Cubic Hf12Ir3Pt from first principles

This crystal was derived from Ti3Pt (Pm-3n) by replacing Ti by Hf, then replacing 75% of the Pt by Ir in an ordered pattern.

How was it computed?
Structure relaxed by r2SCAN in the program VASP. Relaxed separately: PBEsol (VASP) and the machine-learned potential PET-MAD-S 1.6.

Computing times, on virtual CPUs of a shared Intel Xeon server
Method | k-points | One run
r2SCAN (VASP) | 6×6×6 | not given
r2SCAN (GPAW) | 6×6×6 | 17 min on 8 CPUs
PBEsol (VASP) | 6×6×6 | not given
r2SCAN-L (VASP) | 6×6×6 | not given
PET-MAD-S 1.6 | n/a | under 1 s on 1 CPU
One run is the wall time to compute the 16-atom cell from scratch, at fixed geometry with those k-points, plus any analysis of its bands, orbitals and charges, which differs between methods.

The density of states is a broadened average over interpolated bands, and can be 20% or more from the value at the Fermi level itself.

Where are the atoms?
data_Hf12Ir3Pt
_symmetry_space_group_name_H-M 'Fm-3'
_symmetry_Int_Tables_number 202
_cell_length_a 10.693
_cell_length_b 10.693
_cell_length_c 10.693
_cell_angle_alpha 90
_cell_angle_beta 90
_cell_angle_gamma 90
loop_
_atom_site_label
_atom_site_fract_x
_atom_site_fract_y
_atom_site_fract_z
Hf1 0 0.125 0.2517
Ir1 0.25 0.25 0.25
Pt1 0 0 0
Ir2 0 0 0.5

What is known of its stability?
At 0 K, PET-MAD-S 1.6 finds almost no stiffness against one strain.

What does the calculation predict?
Property | Method and value
Formation energy (eV/atom) | r2SCAN gives −0.507, PBEsol gives −0.484, PET-MAD-S 1.6 gives −0.519
Volume per atom (Å³) | r2SCAN gives 19.10, PBEsol gives 18.67, PET-MAD-S 1.6 gives 19.24
Density of states within 0.4 eV of E_F (states/eV per atom) | r2SCAN gives 1.03, PBEsol gives 1.07

It has no band gap in r2SCAN, and the states at the Fermi level are mainly Hf d.